Pr2Cr5Co6Ni6 (R-3m)

The starting structure is that of Y2Mn5Co12 (R-3m), with Y replaced by Pr, Mn replaced by Cr, and the Co on one of its sites replaced by Ni.

VASP relaxed the atoms and the lattice in PBE, with PBE PAW potentials (Cr_pv, Co, Ni_pv, Pr_3), a 520 eV cutoff, Gaussian smearing of 0.1 eV and 4×4×4 k-points along the computed cell's own vectors. The spins are collinear and spin–orbit coupling is left out, so no moment has an orbital part. An atom's moment is the part within a sphere round it, so the atoms' moments needn't add up to the cell's. In a test, such moments on V to Ni lay typically 0.2 to 0.4 μB from measured ordered moments. In a test, a search of spin orders like the one below ended with antiparallel spins for three in four known antiferromagnets, and with parallel ones for seven in eight ferromagnets.

Computing times, on virtual CPUs of a shared Intel Xeon server
Method | k-points | Work | Runs | Total CPU time
PBE (VASP) | 4×4×4 | 1 cell of 19 atoms, relaxed | 7 | 13 h
A total includes any relaxation, mostly from another method's geometry, and further runs for band edges, spin states, other properties or references, whose cells and meshes can differ.

The 4f electrons of Pr are frozen in the core, as in Pr³⁺, so no computed moment includes theirs. By Hund's rules the free ion has 3.2 μB, from spin and orbit together, and a crystal's field can lower that. The PBE formation energy is against the pure elements, each relaxed by the same method, and has no fitted corrections. In a test on known compounds, such values lay typically 0.05 eV per atom from measured enthalpies, and over 0.18 in one case of ten. It doesn't show whether the crystal is stable against other compounds.

Net spin moment of the 19-atom cell, without the 4f electrons of Pr: PBE gives 0.00 μB
Formation energy: PBE gives −0.004 eV/atom
Volume: PBE gives 13.07 Å³ per atom

In PBE the state given has antiparallel spins that cancel, and no gap or one of under 0.1 eV. Its spins started with sizes of 2.5 μB on Co. The crystal was first relaxed from a start with parallel spins, and two other patterns of signs were then tried at that geometry. The lower lay 3 meV per atom of Co below the first state, so it was relaxed in its turn and is the one given. The first had antiparallel spins that don't cancel, with a net moment of 2.08 μB for this cell. So small a difference leaves the true order open. The relaxation kept the symmetry of the atoms and their starting spins. Any distortions of under 0.02 Å were then averaged out.

The crystal is trigonal (R-3m). Its 19-atom cell in JSON:
{"lattice_angstrom": [[4.1644, 2.4043, 4.1332], [-4.1644, 2.4043, 4.1332], [0.0, -4.8086, 4.1332]], "species": ["Cr", "Cr", "Cr", "Cr", "Cr", "Co", "Co", "Co", "Co", "Co", "Co", "Ni", "Ni", "Ni", "Ni", "Ni", "Ni", "Pr", "Pr"], "fractional": [[0.0, 0.0, 0.5], [0.0, 0.5, 0.0], [0.5, 0.0, 0.0], [0.9094, 0.9094, 0.9094], [0.0906, 0.0906, 0.0906], [0.3316, 0.3316, 0.8667], [0.3316, 0.8667, 0.3316], [0.8667, 0.3316, 0.3316], [0.6684, 0.6684, 0.1333], [0.6684, 0.1333, 0.6684], [0.1333, 0.6684, 0.6684], [0.296, 0.704, 0.0], [0.704, 0.0, 0.296], [0.0, 0.296, 0.704], [0.296, 0.0, 0.704], [0.0, 0.704, 0.296], [0.704, 0.296, 0.0], [0.6475, 0.6475, 0.6475], [0.3525, 0.3525, 0.3525]]}

Spin moments in μB, without the 4f electrons of Pr, in the same order of atoms:
PBE: 0.00 0.00 0.00 −1.19 1.19 0.31 0.31 0.31 −0.31 −0.31 −0.31 0.00 0.00 0.00 0.00 0.00 0.00 0.02 −0.02